Relaxed structures from a DFT study of Br on O's site in In2O3 (Ia-3)

They can include metastable forms and reference structures, such as a clean host or a free molecule. Learned potentials proposed many of the starting structures, and made any amorphous part.

A periodic cell (BrIn32O47, charge +1), relaxed in r2SCAN:
80
Lattice="0 0 -10.1568 0 10.1568 0 10.1568 0 0" pbc="T T T"
In 7.558 2.183 -10.12
In 2.542 2.886 -10.141
In 5.062 5.079 -10.15
In 10.142 5.151 -10.102
In 7.596 7.278 -10.138
O 3.662 1.33 -9.22
O 6.477 3.739 -9.171
O 1.445 6.427 -9.176
O 8.741 8.816 -9.217
O 9.184 1.42 -8.833
O 0.947 3.653 -8.821
O 6.047 6.482 -8.808
O 4.132 8.702 -8.845
O 6.406 0.946 -8.746
O 3.728 4.099 -8.722
O 8.799 6.056 -8.698
O 1.344 9.171 -8.745
In 5.107 2.547 -8.001
In 0.009 7.589 -7.999
In 2.929 10.109 -7.673
In 7.925 10.13 -7.656
In 2.196 5.094 -7.624
In 7.28 5.054 -7.597
In 0.001 2.519 -7.286
In 5.08 7.591 -7.281
O 1.412 0.947 -6.562
O 4.236 1.341 -6.51
O 8.829 4.075 -6.46
O 3.747 6.026 -6.501
O 9.1 8.608 -6.508
O 6.412 9.159 -6.511
O 6.053 3.625 -6.404
O 0.966 6.512 -6.406
O 8.748 1.272 -6.088
O 1.456 3.745 -6.091
O 3.654 8.795 -6.06
O 6.508 6.397 -6.049
In 2.817 2.3 -5.346
In 0.013 9.907 -5.332
In 7.64 2.854 -5.051
In 5.113 5.089 -5.069
In 10.155 5.073 -5.053
In 2.56 7.248 -5.08
In 7.585 7.933 -5.074
In 5.099 10.108 -5.075
O 6.501 1.327 -4.112
O 3.685 3.757 -4.127
O 8.734 6.44 -4.108
O 1.443 8.831 -4.128
Br 0.772 1.71 -3.884
O 3.71 0.981 -3.724
O 4.117 6.502 -3.732
O 6.057 8.718 -3.728
O 8.838 9.193 -3.714
O 9.13 3.736 -3.615
O 6.412 4.102 -3.642
O 1.343 6.052 -3.648
In 5.081 2.538 -2.882
In 10.15 7.626 -2.881
In 7.302 0.002 -2.558
In 2.878 5.078 -2.539
In 7.912 5.142 -2.533
In 2.279 10.098 -2.508
In 5.094 7.6 -2.193
In 10.004 2.724 -1.839
O 8.788 1.001 -1.385
O 6.038 1.419 -1.355
O 6.397 6.057 -1.404
O 0.995 8.737 -1.356
O 3.775 9.165 -1.426
O 4.087 3.652 -1.35
O 1.327 4.181 -1.348
O 9.178 6.539 -1.326
O 1.416 1.352 -0.987
O 3.649 6.412 -0.974
O 6.526 8.822 -0.986
O 8.598 3.857 -0.815
In 2.553 7.944 -0.007
In 0.003 10.144 -0.004
In 5.097 10.142 -0.017

A periodic cell (BrIn64O95, charge +1), relaxed in r2SCAN:
160
Lattice="-10.1568 -10.1568 0 -10.1568 0 -10.1568 0 -10.1568 -10.1568" pbc="T T T"
O -11.578 -11.485 -19.368
O -14.282 -13.808 -18.966
O -16.594 -16.213 -18.882
In -13.053 -15.234 -17.766
In -12.395 -10.166 -17.814
In -15.253 -12.693 -17.429
In -10.145 -7.643 -17.45
O -16.075 -18.972 -16.66
O -16.582 -14.265 -16.656
O -11.223 -11.706 -16.657
O -13.913 -11.125 -16.66
O -8.745 -9.213 -16.71
O -14.293 -16.664 -16.569
O -18.85 -16.572 -16.25
O -13.822 -13.895 -16.207
O -11.561 -8.879 -16.24
In -17.491 -18.006 -15.502
In -10.149 -10.403 -15.483
In -12.706 -17.432 -15.237
In -15.214 -15.204 -15.221
In -10.164 -15.223 -15.238
In -17.78 -13.04 -15.233
In -12.747 -12.373 -15.213
In -10.152 -5.09 -15.201
O -13.823 -18.981 -14.265
O -16.618 -16.555 -14.277
O -11.59 -13.889 -14.26
O -8.713 -11.471 -14.282
O -13.8 -8.816 -14.263
Br -9.381 -8.435 -14.031
O -11.126 -16.656 -13.903
O -16.206 -13.803 -13.886
O -14.271 -11.57 -13.887
O -11.478 -11.122 -13.863
O -6.45 -9.18 -13.87
O -13.89 -16.206 -13.802
O -18.969 -14.277 -13.797
O -8.819 -14.245 -13.81
O -11.186 -6.421 -13.764
In -15.228 -17.778 -13.035
In -10.166 -12.691 -13.038
In -17.43 -15.229 -12.687
In -12.347 -15.238 -12.693
In -13.017 -10.151 -12.711
In -7.881 -10.212 -12.652
In -2.878 -10.158 -12.693
In -12.408 -5.01 -12.693
In -10.157 -17.771 -12.363
In -15.225 -12.699 -12.348
In -5.075 -12.707 -12.35
In -10.309 -7.434 -11.977
O -11.501 -19.335 -11.591
O -8.821 -16.203 -11.588
O -13.89 -14.271 -11.579
O -16.57 -11.134 -11.595
O -6.389 -11.141 -11.562
O -11.121 -13.803 -11.493
O -19.335 -11.583 -11.501
O -9.17 -11.57 -11.507
O -11.522 -9.161 -11.53
O -14.269 -8.735 -11.503
O -4.118 -8.732 -11.499
O -6.068 -6.508 -11.508
O -8.826 -5.975 -11.497
O -11.141 -3.623 -11.484
O -11.582 -16.573 -11.131
O -16.651 -13.903 -11.124
O -6.52 -13.891 -11.125
O -13.785 -11.497 -11.139
O -3.658 -11.488 -11.123
O -8.738 -8.8 -11.125
O -11.714 -6.3 -10.958
In -7.627 -17.438 -10.164
In -10.16 -15.24 -10.16
In -17.764 -12.357 -10.178
In -15.228 -10.172 -10.18
In -2.538 -7.953 -10.167
In -5.07 -5.085 -10.155
In -5.105 -15.227 -10.146
In -12.693 -13.047 -10.149
In -7.615 -12.364 -10.134
In -10.152 -10.167 -10.138
In -5.07 -10.153 -10.143
In -12.757 -7.979 -10.106
In -7.607 -7.266 -10.127
In -10.165 -4.996 -10.095
In -12.717 -2.865 -10.142
O -8.744 -13.891 -9.187
O -11.576 -11.504 -9.185
O -16.651 -8.825 -9.213
O -6.503 -8.816 -9.184
O -13.841 -6.411 -9.171
O -3.649 -6.423 -9.182
O -8.699 -3.732 -9.167
O -9.197 -16.666 -8.827
O -14.251 -13.828 -8.811
O -16.181 -11.612 -8.839
O -6.052 -11.575 -8.813
O -11.127 -8.727 -8.814
O -0.974 -8.738 -8.831
O -9.201 -6.494 -8.808
O -11.493 -14.282 -8.718
O -8.815 -11.132 -8.728
O -13.899 -9.216 -8.729
O -3.748 -9.176 -8.742
O -6.413 -6.047 -8.724
O -11.518 -4.082 -8.706
O -8.817 -0.98 -8.748
In -15.216 -7.611 -8.007
In -10.142 -2.556 -8.003
In -10.162 -12.703 -7.949
In -5.073 -7.614 -7.947
In -17.391 -10.207 -7.671
In -7.972 -15.213 -7.634
In -12.346 -10.164 -7.61
In -7.279 -10.15 -7.612
In -7.95 -5.086 -7.599
In -2.862 -5.1 -7.601
In -10.166 -7.612 -7.267
In -5.061 -2.566 -7.278
O -13.882 -11.151 -6.506
O -8.821 -9.18 -6.505
O -1.313 -6.087 -6.457
O -11.51 -6.041 -6.503
O -6.406 -4.125 -6.498
O -9.202 -13.821 -6.404
O -11.116 -11.576 -6.419
O -6.053 -8.726 -6.417
O -4.079 -6.525 -6.406
O -9.181 -3.631 -6.415
O -6.492 -1.36 -6.059
O -6.514 -11.494 -6.044
O -11.59 -8.814 -6.047
O -8.739 -6.41 -6.043
O -3.639 -3.756 -6.042
In -12.681 -12.357 -5.087
In -10.155 -10.151 -5.077
In -5.085 -10.149 -5.079
In -7.623 -7.956 -5.077
In -5.07 -5.095 -5.077
In -7.595 -2.899 -5.077
In -5.053 -0.053 -5.066
In -2.511 -7.295 -5.047
O -8.734 -11.5 -4.109
O -6.513 -6.417 -4.109
O -1.416 -3.716 -4.109
O -11.497 -11.116 -3.657
O -6.416 -9.182 -3.653
O -9.186 -8.73 -3.741
O -6.042 -3.659 -3.734
O -4.096 -1.445 -3.728
O -3.756 -6.049 -3.645
In -10.159 -12.686 -2.879
In -5.085 -7.613 -2.878
In -7.957 -10.156 -2.547
In -7.282 -5.08 -2.541
O -3.764 -4.092 -1.401
O -6.052 -6.499 -1.335
O -8.733 -8.818 -0.98
In -10.157 -10.152 -0.018

A periodic cell (BrIn32O47, charge +1), relaxed in HSE06:
80
Lattice="0 0 -10.1568 0 10.1568 0 10.1568 0 0" pbc="T T T"
In 5.064 5.079 -10.152
In 7.56 2.179 -10.121
In 2.543 2.882 -10.14
In 10.144 5.147 -10.102
In 7.602 7.282 -10.145
O 3.667 1.331 -9.212
O 6.476 3.737 -9.169
O 1.44 6.424 -9.171
O 8.743 8.816 -9.212
O 9.182 1.419 -8.832
O 0.951 3.656 -8.82
O 6.053 6.484 -8.812
O 4.124 8.711 -8.839
O 6.407 0.95 -8.748
O 3.728 4.098 -8.73
O 8.799 6.058 -8.702
O 1.342 9.164 -8.75
In 5.105 2.549 -8
In 0.01 7.588 -7.995
In 2.916 10.113 -7.67
In 7.929 10.137 -7.656
In 2.198 5.089 -7.621
In 7.28 5.057 -7.597
In 0.007 2.514 -7.289
In 5.079 7.593 -7.282
O 1.406 0.944 -6.551
O 4.226 1.351 -6.506
O 8.832 4.07 -6.459
O 3.747 6.034 -6.5
O 9.101 8.614 -6.507
O 6.416 9.158 -6.509
O 6.058 3.631 -6.41
O 0.969 6.505 -6.408
O 8.748 1.278 -6.092
O 1.457 3.742 -6.094
O 6.505 6.399 -6.053
O 3.66 8.798 -6.064
In 2.813 2.304 -5.341
In 0.002 9.909 -5.326
In 7.637 2.857 -5.053
In 0 5.074 -5.053
In 5.111 5.088 -5.071
In 2.558 7.253 -5.084
In 7.585 7.931 -5.071
In 5.098 10.112 -5.075
O 6.501 1.33 -4.11
O 3.69 3.755 -4.127
O 8.737 6.44 -4.107
O 1.436 8.832 -4.129
Br 0.775 1.709 -3.879
O 3.71 0.98 -3.721
O 1.347 6.053 -3.651
O 4.111 6.5 -3.733
O 6.057 8.723 -3.729
O 8.832 9.187 -3.712
O 9.13 3.734 -3.62
O 6.409 4.101 -3.646
In 5.081 2.538 -2.882
In 10.149 7.624 -2.884
In 7.3 0.002 -2.558
In 2.878 5.079 -2.538
In 7.919 5.135 -2.539
In 2.282 10.091 -2.505
In 5.094 7.6 -2.197
In 10.004 2.722 -1.835
O 8.786 1.002 -1.383
O 6.038 1.417 -1.355
O 4.083 3.656 -1.353
O 6.402 6.058 -1.407
O 0.999 8.736 -1.358
O 3.773 9.158 -1.421
O 1.327 4.175 -1.346
O 9.178 6.532 -1.329
O 1.416 1.352 -0.988
O 3.652 6.414 -0.974
O 6.519 8.821 -0.988
O 8.607 3.848 -0.816
In 2.552 7.941 -0.001
In 0.006 10.148 -0.002
In 5.094 10.145 -0.017

A periodic cell (BrIn32O47, net moment 1 μB), relaxed in HSE06:
80
Lattice="0 0 -10.1568 0 10.1568 0 10.1568 0 0" pbc="T T T"
In 5.061 5.083 -10.154
In 7.558 2.184 -10.123
In 2.54 2.885 -10.143
In 10.142 5.151 -10.102
In 7.6 7.286 -10.147
O 3.662 1.332 -9.216
O 6.473 3.74 -9.172
O 1.438 6.426 -9.171
O 8.741 8.819 -9.213
O 6.405 0.955 -8.75
O 9.178 1.422 -8.835
O 0.949 3.657 -8.823
O 6.052 6.488 -8.814
O 4.123 8.715 -8.841
O 1.339 9.167 -8.753
O 3.726 4.102 -8.732
O 8.799 6.062 -8.704
In 5.102 2.554 -8.002
In 0.008 7.591 -7.995
In 2.913 10.115 -7.672
In 7.925 10.139 -7.658
In 2.198 5.092 -7.623
In 7.279 5.058 -7.599
In 0.004 2.516 -7.291
In 5.077 7.596 -7.285
O 1.404 0.947 -6.558
O 4.228 1.351 -6.51
O 8.83 4.072 -6.462
O 3.745 6.038 -6.502
O 9.095 8.613 -6.507
O 6.413 9.161 -6.511
O 6.055 3.634 -6.411
O 0.966 6.509 -6.409
O 8.744 1.277 -6.095
O 1.457 3.748 -6.098
O 6.503 6.401 -6.056
O 3.657 8.801 -6.067
In 2.818 2.311 -5.351
In 0.002 9.907 -5.332
In 7.635 2.861 -5.056
In 5.108 5.092 -5.073
In 10.153 5.078 -5.055
In 2.555 7.259 -5.086
In 7.58 7.933 -5.072
In 5.096 10.113 -5.077
O 6.5 1.333 -4.11
O 3.688 3.76 -4.128
O 8.733 6.444 -4.109
O 1.435 8.838 -4.129
Br 0.775 1.718 -3.888
O 3.707 0.984 -3.726
O 1.343 6.059 -3.652
O 4.108 6.504 -3.736
O 6.054 8.724 -3.732
O 8.831 9.191 -3.715
O 9.124 3.741 -3.619
O 6.404 4.105 -3.647
In 5.077 2.542 -2.883
In 10.146 7.628 -2.885
In 7.298 0.004 -2.56
In 2.875 5.084 -2.539
In 7.914 5.14 -2.541
In 2.283 10.093 -2.507
In 5.092 7.603 -2.2
In 10.001 2.726 -1.833
O 8.783 1.006 -1.385
O 6.035 1.42 -1.355
O 4.08 3.658 -1.354
O 6.398 6.062 -1.409
O 0.998 8.738 -1.358
O 3.773 9.16 -1.424
O 1.323 4.18 -1.348
O 9.175 6.536 -1.329
O 1.415 1.355 -0.996
O 3.65 6.417 -0.975
O 6.518 8.825 -0.989
O 8.604 3.852 -0.819
In 2.55 7.944 -0.002
In 5.091 10.147 -0.019
In 0.003 10.151 -0.005

A periodic cell (BrIn32O47, charge +1), relaxed in DD-RSH-CAM:
80
Lattice="0 0 -10.1568 0 10.1568 0 10.1568 0 0" pbc="T T T"
In 5.067 5.08 -10.154
In 2.553 7.939 -10.154
In 7.559 2.178 -10.12
In 2.545 2.884 -10.14
In 10.144 5.146 -10.101
In 7.602 7.28 -10.148
O 3.672 1.335 -9.209
O 6.47 3.732 -9.167
O 1.431 6.427 -9.167
O 8.748 8.811 -9.21
O 6.412 0.953 -8.755
O 9.18 1.413 -8.828
O 0.955 3.662 -8.816
O 6.054 6.481 -8.81
O 4.12 8.72 -8.832
O 1.346 9.16 -8.754
O 3.726 4.097 -8.737
O 8.797 6.061 -8.711
In 5.106 2.548 -8.001
In 0.006 7.587 -7.995
In 2.917 10.116 -7.668
In 7.929 10.136 -7.657
In 2.199 5.089 -7.622
In 7.278 5.061 -7.599
In 0.007 2.516 -7.289
In 5.08 7.595 -7.282
O 1.407 0.943 -6.544
O 4.217 1.355 -6.507
O 8.827 4.07 -6.455
O 3.743 6.038 -6.496
O 9.104 8.624 -6.51
O 6.42 9.157 -6.503
O 6.058 3.642 -6.417
O 0.974 6.5 -6.414
O 8.752 1.284 -6.1
O 1.455 3.738 -6.099
O 6.498 6.404 -6.055
O 3.667 8.795 -6.066
In 2.812 2.304 -5.337
In 10.147 9.91 -5.323
In 7.633 2.862 -5.057
In -0.001 5.076 -5.056
In 5.111 5.091 -5.073
In 2.559 7.252 -5.085
In 7.586 7.932 -5.074
In 5.101 10.117 -5.08
O 6.497 1.336 -4.108
O 3.701 3.751 -4.129
O 8.741 6.443 -4.106
O 1.426 8.827 -4.129
Br 0.775 1.703 -3.871
O 3.71 0.979 -3.722
O 6.413 4.103 -3.655
O 1.352 6.053 -3.659
O 4.109 6.495 -3.73
O 6.058 8.729 -3.729
O 8.823 9.178 -3.714
O 9.13 3.738 -3.62
In 5.084 2.541 -2.883
In 10.149 7.62 -2.885
In 7.295 0.003 -2.556
In 2.88 5.079 -2.537
In 7.922 5.131 -2.539
In 2.288 10.078 -2.498
In 5.096 7.599 -2.197
In 10.004 2.722 -1.832
O 8.781 1.006 -1.374
O 6.039 1.412 -1.357
O 4.083 3.663 -1.358
O 6.408 6.061 -1.405
O 1.001 8.737 -1.359
O 3.772 9.151 -1.41
O 1.328 4.17 -1.339
O 9.176 6.523 -1.333
O 1.411 1.354 -0.985
O 3.659 6.418 -0.975
O 6.511 8.816 -0.988
O 8.618 3.839 -0.817
In 0.004 10.145 0
In 5.094 10.145 -0.015

A periodic cell (BrIn32O47, net moment 1 μB), relaxed in DD-RSH-CAM:
80
Lattice="0 0 -10.1568 0 10.1568 0 10.1568 0 0" pbc="T T T"
In 5.064 5.084 -10.155
In 7.601 7.285 -10.151
In 2.552 7.941 -10.153
In 7.558 2.183 -10.122
In 2.542 2.887 -10.141
In 10.143 5.15 -10.1
O 3.669 1.337 -9.212
O 6.466 3.735 -9.171
O 1.429 6.429 -9.168
O 8.745 8.814 -9.212
O 6.409 0.958 -8.757
O 9.177 1.415 -8.831
O 0.953 3.663 -8.818
O 6.055 6.485 -8.813
O 4.119 8.724 -8.834
O 1.343 9.163 -8.759
O 3.724 4.102 -8.74
O 8.796 6.065 -8.712
In 5.101 2.554 -8.003
In 0.006 7.591 -7.995
In 2.91 10.117 -7.67
In 7.926 10.14 -7.66
In 2.199 5.091 -7.623
In 7.277 5.061 -7.602
In 0.005 2.516 -7.291
In 5.077 7.598 -7.285
O 1.404 0.945 -6.551
O 4.218 1.357 -6.51
O 8.826 4.072 -6.458
O 3.741 6.043 -6.498
O 9.098 8.623 -6.51
O 6.418 9.16 -6.507
O 6.057 3.645 -6.418
O 0.969 6.502 -6.415
O 8.746 1.283 -6.102
O 1.456 3.744 -6.103
O 6.496 6.406 -6.059
O 3.666 8.799 -6.069
In 2.816 2.311 -5.346
In 10.147 9.909 -5.328
In 7.631 2.867 -5.059
In 5.107 5.094 -5.075
In 10.153 5.079 -5.057
In 2.556 7.259 -5.089
In 7.579 7.933 -5.073
In 5.099 10.118 -5.081
O 6.496 1.34 -4.108
O 3.699 3.755 -4.131
O 8.738 6.447 -4.109
O 1.424 8.832 -4.13
Br 0.778 1.708 -3.879
O 3.707 0.982 -3.728
O 6.408 4.106 -3.655
O 1.349 6.059 -3.661
O 4.105 6.498 -3.733
O 6.054 8.732 -3.732
O 8.822 9.182 -3.718
O 9.125 3.747 -3.618
In 5.08 2.544 -2.884
In 10.146 7.625 -2.887
In 7.293 0.004 -2.558
In 2.877 5.084 -2.539
In 7.917 5.139 -2.542
In 2.288 10.081 -2.502
In 5.093 7.602 -2.201
In 10.002 2.726 -1.827
O 8.778 1.01 -1.376
O 6.036 1.415 -1.358
O 4.078 3.665 -1.359
O 6.404 6.064 -1.407
O 1.001 8.74 -1.361
O 3.77 9.153 -1.414
O 1.325 4.175 -1.339
O 9.175 6.527 -1.334
O 1.41 1.356 -0.991
O 3.657 6.421 -0.977
O 6.51 8.82 -0.99
O 8.616 3.844 -0.82
In 0.002 10.149 -0.003
In 5.09 10.147 -0.018
